Computed properties of HgZn7S6Se2 (P3m1)

This crystal was derived from CdZn7S6Se2 (P3m1; itself made from ZnS by substitution) by replacing Cd by Hg.

Our DFT code relaxed the cell in r2SCAN, with our DFT code's soft PAW datasets, plane waves to 500 eV, Gaussian smearing of 0.02 eV. That geometry also served for the hybrid HSE06 (our DFT code).

Computing times, on virtual CPUs of a shared AMD EPYC server
Method | k-points | One run
r2SCAN (our DFT code) | 7×7×1 | 68 s on 1 CPU
rMGGAC (VASP) | 7×7×1 | not given
GLLB-SC (GPAW) | 7×7×1 | not given
DD-RSH-CAM (VASP) | 4×4×1 | not given
HSE06 (our DFT code) | 4×4×1 | 86 s on 2 CPUs
One run is the wall time to compute the 16-atom cell from scratch, at fixed geometry with those k-points, plus any analysis of its bands, orbitals and charges, which differs between methods. One run of DD-RSH-CAM (VASP) leaves out the run for its permittivity. Semilocal runs correct the energies, forces and stresses of HSE06 (our DFT code) for a coarse k-mesh, and a single run's time leaves them out.

Spin-orbit coupling is left out of the properties listed below, though the crystal holds Hg. The formation energy's elemental references include the S8 molecule. For the thermal conductivity, force constants were fitted to randomly displaced supercells, with k-meshes of their own, for the phonons' Boltzmann equation with three-phonon, four-phonon and isotope scattering. The crystal is perfect, ordered and at its 0 K volume, and conduction and scattering by electrons are left out. With r2SCAN or PBEsol, half of about 90 measured crystals came within a fifth and nine in ten within a factor of 2, not counting the softest and most anharmonic, for which no value is given. A random alloy can conduct several times less than an ordered one, and tens of times less if its masses differ widely. A learned potential lacks long-range dipole forces, and is typically 10 to 25% from DFT. The HSE06 k-mesh is coarse, which can put its gap about 0.05 eV off.

data_HgZn7S6Se2
_symmetry_space_group_name_H-M 'P3m1'
_symmetry_Int_Tables_number 156
_cell_length_a 3.894
_cell_length_b 3.894
_cell_length_c 25.693
_cell_angle_alpha 90
_cell_angle_beta 90
_cell_angle_gamma 120
loop_
_atom_site_label
_atom_site_fract_x
_atom_site_fract_y
_atom_site_fract_z
S1 0.6667 0.3333 0.473
S2 0.3333 0.6667 0.2107
S3 0 0 0.3532
S4 0 0 0.0916
S5 0 0 0.8421
S6 0 0 0.5926
Zn1 0.6667 0.3333 0.3819
Zn2 0.3333 0.6667 0.1202
Zn3 0 0 0.0012
Zn4 0.6667 0.3333 0.8708
Zn5 0.3333 0.6667 0.6213
Zn6 0 0 0.7516
Zn7 0 0 0.5018
Se1 0.6667 0.3333 0.9663
Se2 0.3333 0.6667 0.7168
Hg1 0 0 0.2551

At 0 K, r2SCAN finds no imaginary vibration at the zone centre, though PBEsol in our DFT code finds a vibration that is very soft or unstable.

Property | Method and value
Band gap (eV) | r2SCAN gives 1.43, HSE06 gives 2.04
Formation energy (eV/atom) | r2SCAN gives −0.842
Volume per atom (Å³) | r2SCAN gives 21.08
Mean lattice thermal conductivity at 300 K (W/(m K)) | r2SCAN gives 4.2

In r2SCAN the gap is direct; the valence edge is mainly S p. LDA in the program GPAW disagrees on the band gap, giving 0.81 eV. Local-orbital PBEsol in the program CP2K disagrees on the band gap, giving 0.84 eV.